Crystal record: KNaC2 (Pnma)

The starting structure is a calculated one from the Materials Cloud three-dimensional crystals database, as copied in the data set Massive Atomic Diversity.

How was it computed?
Structure relaxed by HSE06 in our DFT code. Also run on that structure: SCAN+rVV10 (VASP). Relaxed separately: r2SCAN (our DFT code) and the machine-learned potential PET-OMAD-S.

Computing times, on virtual CPUs of a shared AMD EPYC server
Method | k-points | One run
HSE06 (our DFT code) | 4×5×4 | 81 s on 4 CPUs
HSE06 (VASP) | 2×3×2 | not given
r2SCAN (our DFT code) | 4×5×4 | 79 s on 1 CPU
SCAN+rVV10 (VASP) | 4×5×4 | not given
r2SCAN+D3(BJ)-ATM (our DFT code) | 4×5×4 | 48 s on 1 CPU
N12-SX (VASP) | 2×3×2 | not given
PET-OMAD-S | n/a | under 1 s on 1 CPU
One run is the wall time to compute the 16-atom cell from scratch, at fixed geometry with those k-points, plus any analysis of its bands, orbitals and charges, which differs between methods. Semilocal runs correct the energies, forces and stresses of HSE06 (VASP) for a coarse k-mesh, and a single run's time leaves them out.

The formation energy's elemental references include diamond-cubic C. SCAN+rVV10 is the meta-GGA SCAN with nonlocal correlation for dispersion forces. SCAN+rVV10 typically makes a semiconductor's gap 0.8 eV too narrow.

Where are the atoms?
data_KNaC2
_symmetry_space_group_name_H-M 'Pnma'
_symmetry_Int_Tables_number 62
_cell_length_a 7.385
_cell_length_b 5.457
_cell_length_c 7.671
_cell_angle_alpha 90
_cell_angle_beta 90
_cell_angle_gamma 90
loop_
_atom_site_label
_atom_site_fract_x
_atom_site_fract_y
_atom_site_fract_z
C1 0.284 0.1352 0.0911
Na1 0.1407 0.25 0.4038
K1 0.0057 0.25 0.8101

What is known of its stability?
At 0 K, PBEsol in our DFT code finds no imaginary vibration at the zone centre. In HSE06 it is unstable against its elements.

What does the calculation predict?
Band gap (eV): HSE06 gives 5.49, r2SCAN gives 4.45, SCAN+rVV10 gives 4.48
Formation energy (eV/atom): HSE06 gives 0.191, r2SCAN gives 0.048, PET-OMAD-S gives 0.279
Volume per atom (Å³): HSE06 gives 19.32, r2SCAN gives 19.11, PET-OMAD-S gives 18.87
Bulk modulus (GPa): PET-OMAD-S gives 27
Harmonic-mean electron mass (m_e): r2SCAN gives 1.354
Harmonic-mean hole mass (m_e): r2SCAN gives 1.99, SCAN+rVV10 gives 1.99
Shear modulus (GPa): PET-OMAD-S gives 13

In HSE06 the gap is indirect.